Zr2Rh2BiSb (R3m)

The starting structure is that of ZrCoBi (F-43m), with Co replaced by Rh and half of the Bi replaced by Sb in one ordered arrangement.

PBE: plane-wave DFT (VASP), gave the structure
HSE06@PBE: hybrid DFT (GPAW), at the PBE geometry
PET-MAD-S 1.6: machine-learned potential, relaxed for itself
r2SCAN+rVV10: meta-GGA DFT (VASP), at the PBE geometry

Computing times, on virtual CPUs of a shared server
Method | k-points | One run
PBE (VASP) | 6×6×6 | not given
r2SCAN+rVV10 (VASP) | 6×6×6 | not given
HSE06@PBE (GPAW) | 4×4×4 | 20 min on 2 CPUs
PET-MAD-S 1.6 | n/a | under 1 s on 1 CPU
One run is the wall time to compute the 6-atom cell from scratch, at fixed geometry with those k-points, plus any analysis of its bands, orbitals and charges, which differs between methods.

Spin-orbit coupling is left out of the properties listed below, though the crystal holds Bi.

Trigonal, R3m (No. 160, hexagonal axes), with a = 4.510 Å, c = 22.155 Å
Zr 3a (0, 0, 0.0013), 3a (0, 0, 0.4986)
Rh 3a (0, 0, 0.1230), 3a (0, 0, 0.6274)
Sb 3a (0, 0, 0.7501)
Bi 3a (0, 0, 0.2496)

Property | Method and value
Band gap (eV) | PBE gives 1.07, HSE06@PBE gives 1.21, r2SCAN+rVV10 gives 1.17
Formation energy (eV/atom) | PBE gives −0.855, PET-MAD-S 1.6 gives −0.988
Volume per atom (Å³) | PBE gives 21.68, PET-MAD-S 1.6 gives 21.33
Bulk modulus (GPa) | PBE gives 130, PET-MAD-S 1.6 gives 136
Harmonic-mean electron mass (m_e) | PBE gives 1.682, r2SCAN+rVV10 gives 1.580
Harmonic-mean hole mass (m_e) | PBE gives 0.41, r2SCAN+rVV10 gives 0.37
Shear modulus (GPa) | PBE gives 57, PET-MAD-S 1.6 gives 53
Highest TO phonon at Γ (cm⁻¹) | PBE gives 209, PET-MAD-S 1.6 gives 216

In PBE the gap is indirect; the valence edge is mainly Zr d; the conduction edge is mainly Rh d and Zr d.

At 0 K, PBE finds no imaginary vibration at the zone centre.